Relaxed structures: Sc4In3N7

The Sc and In atoms of Sc4In3N7 were arranged in different patterns on the sites that they share. All patterns used one cell of 14 atoms with 7 of these sites, and the atoms and the lattice relaxed.

Sc4In3N7 (R-3m), R-3m order with 14% unlike pairs, relaxed in PBEsol (SIESTA):
{"group": "R-3m", "cell": {"a": 3.23, "c": 55.172}, "sites": [["In", "3b", 0, 0, 0.5], ["In", "6c", 0, 0, 0.2163], ["N", "3a", 0, 0, 0], ["N", "6c", 0, 0, 0.1418], ["N", "6c", 0, 0, 0.2869], ["N", "6c", 0, 0, 0.4253], ["Sc", "6c", 0, 0, 0.0697], ["Sc", "6c", 0, 0, 0.3565]]}

Sc4In3N7 (R-3m), R-3m order with 43% unlike pairs, relaxed in PBEsol (SIESTA):
{"group": "R-3m", "cell": {"a": 3.247, "c": 54.665}, "sites": [["In", "3b", 0, 0, 0.5], ["In", "6c", 0, 0, 0.0711], ["N", "3a", 0, 0, 0], ["N", "6c", 0, 0, 0.1414], ["N", "6c", 0, 0, 0.2875], ["N", "6c", 0, 0, 0.4298], ["Sc", "6c", 0, 0, 0.2144], ["Sc", "6c", 0, 0, 0.3568]]}

Sc4In3N7 (R-3m), R-3m order with 29% unlike pairs, relaxed in PBEsol (SIESTA):
{"group": "R-3m", "cell": {"a": 3.238, "c": 54.929}, "sites": [["In", "3a", 0, 0, 0], ["In", "6c", 0, 0, 0.1417], ["N", "3b", 0, 0, 0.5], ["N", "6c", 0, 0, 0.0709], ["N", "6c", 0, 0, 0.2168], ["N", "6c", 0, 0, 0.3585], ["Sc", "6c", 0, 0, 0.2859], ["Sc", "6c", 0, 0, 0.4276]]}

Sc4In3N7 (R3m), relaxed in PBEsol (SIESTA):
{"group": "R3m", "cell": {"a": 3.238, "c": 54.93}, "sites": [["In", "3a", 0, 0, 0.3574], ["In", "3a", 0, 0, 0.5025], ["In", "3a", 0, 0, 0.7859], ["N", "3a", 0, 0, 0.1442], ["N", "3a", 0, 0, 0.2865], ["N", "3a", 0, 0, 0.4274], ["N", "3a", 0, 0, 0.5733], ["N", "3a", 0, 0, 0.7159], ["N", "3a", 0, 0, 0.8609], ["N", "3a", 0, 0, 0.9989], ["Sc", "3a", 0, 0, 0.0717], ["Sc", "3a", 0, 0, 0.2166], ["Sc", "3a", 0, 0, 0.6433], ["Sc", "3a", 0, 0, 0.9299]]}
